Relaxed structures: RuPt2AgCu4

Biaxial strain was applied to RuPt2AgCu4 in the (11-20) plane. Positive strain is tensile. Indices refer to the conventional cell of the ordered crystal (R-3m). On the cubic axes of the simpler crystal in which Ru and Ag aren't told apart, (11-20) is of the type {110}. The atoms and the rest of the lattice relaxed, so that the only stress is the imposed one.

RuPt2AgCu4 (R-3m), spin-polarized, relaxed in PBEsol (VASP):
{"group": "R-3m", "cell": {"a": 4.215, "c": 20.588}, "sites": [["Ag", "3a", 0, 0, 0], ["Cu", "6c", 0, 0, 0.1247], ["Cu", "6c", 0, 0, 0.375], ["Pt", "6c", 0, 0, 0.2475], ["Ru", "3b", 0, 0, 0.5]]}

RuPt2AgCu4 (R-3m), +0.5% biaxial strain in the (11-20) plane, spin-polarized, relaxed in PBEsol (VASP):
{"group": "C2/m", "cell": {"a": 7.338, "b": 4.197, "c": 7.318, "beta": 109.53}, "sites": [["Ag", "2a", 0, 0, 0], ["Cu", "4i", 0.1246, 0, 0.3741], ["Cu", "4i", 0.1248, 0.5, 0.8747], ["Pt", "4i", 0.2473, 0, 0.7424], ["Ru", "2d", 0, 0.5, 0.5]]}

RuPt2AgCu4 (R-3m), +1% biaxial strain in the (11-20) plane, spin-polarized, relaxed in PBEsol (VASP):
{"group": "C2/m", "cell": {"a": 7.374, "b": 4.18, "c": 7.354, "beta": 109.53}, "sites": [["Ag", "2a", 0, 0, 0], ["Cu", "4i", 0.1246, 0, 0.3743], ["Cu", "4i", 0.1247, 0.5, 0.8745], ["Pt", "4i", 0.2469, 0, 0.7422], ["Ru", "2d", 0, 0.5, 0.5]]}

RuPt2AgCu4 (R-3m), +1.5% biaxial strain in the (11-20) plane, spin-polarized, relaxed in PBEsol (VASP):
{"group": "C2/m", "cell": {"a": 7.411, "b": 4.162, "c": 7.391, "beta": 109.53}, "sites": [["Ag", "2a", 0, 0, 0], ["Cu", "4i", 0.1245, 0.5, 0.8743], ["Cu", "4i", 0.1246, 0, 0.3745], ["Pt", "4i", 0.2466, 0, 0.742], ["Ru", "2d", 0, 0.5, 0.5]]}

RuPt2AgCu4 (R-3m), +1.5% biaxial strain in the (11-20) plane, other dimensions held, spin-polarized, relaxed in PBEsol (VASP):
{"group": "C2/m", "cell": {"a": 7.411, "b": 4.215, "c": 7.391, "beta": 109.53}, "sites": [["Ag", "2a", 0, 0, 0], ["Cu", "4i", 0.1246, 0.5, 0.8742], ["Cu", "4i", 0.1247, 0, 0.3744], ["Pt", "4i", 0.2469, 0, 0.7419], ["Ru", "2d", 0, 0.5, 0.5]]}
